Orthorhombic Ti2NbCo4Ge4 from first principles

This crystal was modelled from Ti3Co4Ge4 (Immm) by replacing 33.3% of the Ti by Nb in an ordered pattern.

The geometry is from r2SCAN (VASP, 500 eV cutoff) under symmetry constraints. Single-point runs followed with SG4 (VASP). Values from PBEsol (Quantum ESPRESSO) and the machine-learned potential MACE-MPA-0 follow a separate relaxation.

Computing times, on virtual CPUs of a shared AMD EPYC server
Method | k-points | One run
r2SCAN (VASP) | 9×9×9 | not given
r2SCAN (GPAW) | 9×9×9 | 33 min on 8 CPUs
PBEsol (Quantum ESPRESSO) | 9×9×9 | not given
SG4 (VASP) | 9×9×9 | not given
MACE-MPA-0 | n/a | under 1 s on 1 CPU
One run is the wall time to compute the 11-atom cell from scratch, at fixed geometry with those k-points, plus any analysis of its bands, orbitals and charges, which differs between methods.

The properties listed below are for a state with no moment on Co. SG4 is a GGA for solids, built on the semiclassical atom's expansion to fourth order. The density of states is a broadened average over interpolated bands, and can be 20% or more from the value at the Fermi level itself.

Property | r2SCAN | PBEsol | MACE-MPA-0 | SG4
Formation energy (eV/atom) | −0.417 | −0.518 | −0.454 | n/a
Volume per atom (Å³) | 13.52 | 13.34 | 13.86 | n/a
Bulk modulus (GPa) | n/a | n/a | 184 | n/a
Density of states within 0.4 eV of E_F (states/eV per atom) | 0.68 | 0.74 | n/a | 0.76

It has no band gap in r2SCAN, and the states at the Fermi level are mainly Co d.

At 0 K, MACE-MPA-0 finds no imaginary vibration in a supercell of 44 atoms. Its r2SCAN energy of mixing from Ti3Co4Ge4 and Nb3Co4Ge4 in the Immm structure is −7 meV/atom.

data_Ti2NbCo4Ge4
_symmetry_space_group_name_H-M 'Immm'
_symmetry_Int_Tables_number 71
_cell_length_a 3.69
_cell_length_b 6.5
_cell_length_c 12.404
_cell_angle_alpha 90
_cell_angle_beta 90
_cell_angle_gamma 90
loop_
_atom_site_label
_atom_site_fract_x
_atom_site_fract_y
_atom_site_fract_z
Nb1 0 0 0
Ti1 0 0.5 0.1272
Co1 0 0.2985 0.3227
Ge1 0 0.1983 0.5
Ge2 0 0 0.217